Relaxed structures: Tl2ZnGeSe4

Films of Tl2ZnGeSe4 with (100) faces were cut to different thicknesses. Each has the bulk's composition, and bare surfaces. Indices refer to the conventional cell of the ordered crystal (I-42m). The in-plane lattice was held at the bulk's, and all atoms relaxed.

The (100) surface of Tl2ZnGeSe4 (I-42m), 4.0 Å film, relaxed in PBEsol (Quantum ESPRESSO):
8
Lattice="6.3919 0 0 0 7.9161 0 0 0 15.6055" pbc="T T F"
Se 4.876 2.623 6.537
Se 1.516 5.293 6.537
Tl 0 0 7.803
Tl 3.196 0 7.803
Ge 0 3.958 7.803
Zn 3.196 3.958 7.803
Se 1.516 2.623 9.068
Se 4.876 5.293 9.068

The (100) surface of Tl2ZnGeSe4 (I-42m), 7.9 Å film, relaxed in PBEsol (Quantum ESPRESSO):
16
Lattice="6.3919 0 0 0 7.9161 0 0 0 19.5728" pbc="T T F"
Se 4.874 2.656 6.526
Se 1.518 5.26 6.526
Zn 3.196 3.958 7.75
Ge 0 3.958 7.77
Tl 3.196 0 7.939
Tl 0 0 7.958
Se 1.511 2.661 9.137
Se 4.88 5.255 9.137
Se 4.707 1.297 10.435
Se 1.685 6.619 10.435
Tl 0 3.958 11.634
Tl 3.196 3.958 11.615
Zn 0 0 11.823
Ge 3.196 0 11.803
Se 1.678 1.302 13.046
Se 4.714 6.614 13.046

The (100) surface of Tl2ZnGeSe4 (I-42m), 11.9 Å film, relaxed in PBEsol (Quantum ESPRESSO):
24
Lattice="6.3919 0 0 0 7.9161 0 0 0 23.54" pbc="T T F"
Se 4.876 2.664 6.555
Se 1.516 5.253 6.555
Ge 0 3.958 7.814
Zn 3.196 3.958 7.79
Tl 0 0 7.903
Tl 3.196 0 7.913
Se 1.518 2.636 9.144
Se 4.874 5.28 9.144
Se 4.717 1.287 10.446
Se 1.674 6.629 10.446
Zn 0 0 11.77
Ge 3.196 0 11.77
Tl 0 3.958 11.77
Tl 3.196 3.958 11.77
Se 1.674 1.287 13.094
Se 4.717 6.629 13.094
Se 4.874 2.636 14.396
Se 1.518 5.28 14.396
Tl 0 0 15.637
Tl 3.196 0 15.627
Ge 0 3.958 15.726
Zn 3.196 3.958 15.75
Se 1.516 2.664 16.985
Se 4.876 5.253 16.985
